Crystal record: RbLiTa2O6 (Amm2)

This crystal was modelled from KLiTa2O6 (Amm2; itself made from KNbO3 by substitution) by replacing K by Rb.

Method
Structure relaxed by PBE in the program VASP. Also run on that structure: the hybrid HSE06@PBE (GPAW). Relaxed separately: the machine-learned potential SevenNet-0.

Computing times, on virtual CPUs of a shared server
Method | k-points | One run
PBE (VASP) | 3×7×7 | not given
r2SCAN (GPAW) | 3×7×7 | 3.9 min on 6 CPUs
HSE06@PBE (GPAW) | 2×4×4 | 2.9 min on 4 CPUs
SevenNet-0 | n/a | 1.1 s on 1 CPU
One run is the wall time to compute the 10-atom cell from scratch, at fixed geometry with those k-points, plus any analysis of its bands, orbitals and charges, which differs between methods.

A machine-learned potential finds that this structure, once disturbed, distorts and gains at least 20 meV per atom.

Structure
The crystal is orthorhombic (Amm2). Its primitive cell in JSON:
{"lattice_angstrom": [[7.9738, 0.0, 0.0], [0.0, 2.8387, 2.8964], [0.0, -2.8387, 2.8964]], "species": ["Li", "O", "O", "O", "O", "O", "O", "Rb", "Ta", "Ta"], "fractional": [[0.0, 0.3935, 0.3935], [0.7618, 0.5413, 0.0481], [0.7618, 0.0481, 0.5413], [0.0, 0.058, 0.058], [0.2382, 0.5413, 0.0481], [0.2382, 0.0481, 0.5413], [0.5, 0.0359, 0.0359], [0.5, 0.5272, 0.5272], [0.755, 0.0114, 0.0114], [0.245, 0.0114, 0.0114]]}

Stability
At 0 K, SevenNet-0 finds it unstable, with imaginary vibration at the zone centre (down to 178i cm⁻¹).

Properties
Band gap (eV): PBE gives 2.52, HSE06@PBE gives 4.28
Formation energy (eV/atom): PBE gives −2.605, SevenNet-0 gives −2.624
Volume per atom (Å³): PBE gives 13.11, SevenNet-0 gives 13.12
Harmonic-mean electron mass (m_e): PBE gives 0.515

In PBE the gap is indirect; the valence edge is mainly O p; the conduction edge is mainly Ta d.